Crystal record: GaAl6Sb7 (I-4m2)

The starting structure is that of AlSb (F-43m), with 1/7 of the Al replaced by Ga in one ordered arrangement.

Structure relaxed by PBEsol in the program VASP. Relaxed separately: the machine-learned potential PET-OMat-S.

Computing times, on virtual CPUs of a shared server
Method | k-points | One run
PBEsol (VASP) | 6×6×6 | 2.5 min on 2 CPUs
PET-OMat-S | n/a | under 1 s on 1 CPU
One run is the wall time to compute the 14-atom cell from scratch, at fixed geometry with those k-points, plus any analysis of its bands, orbitals and charges, which differs between methods.

The crystal is tetragonal, I-4m2 (No. 119), with a = 4.362 Å, c = 43.028 Å. Its sites are Al 4e (0, 0, 0.4290), 4e (0, 0, 0.1426), 4e (0, 0, 0.2858); Ga 2a (0, 0, 0); Sb 4f (0, 1/2, 0.0353), 4f (1/2, 0, 0.1068), 4f (0, 1/2, 0.1784), 2d (1/2, 0, 1/4). Al has 4 Sb at 2.67 Å; Ga has 4 Sb at 2.66 Å.

At 0 K, PET-OMat-S finds no imaginary vibration in a supercell of 56 atoms.

Property | PBEsol | PET-OMat-S
Band gap (eV) | 0.91 | n/a
Formation energy (eV/atom) | −0.109 | −0.145
Volume per atom (Å³) | 29.24 | 30.20
Bulk modulus (GPa) | n/a | 49
Harmonic-mean electron mass (m_e) | 0.143 | n/a
Harmonic-mean hole mass (m_e) | 0.15 | n/a

In PBEsol the gap is direct; the valence edge is mainly Sb p.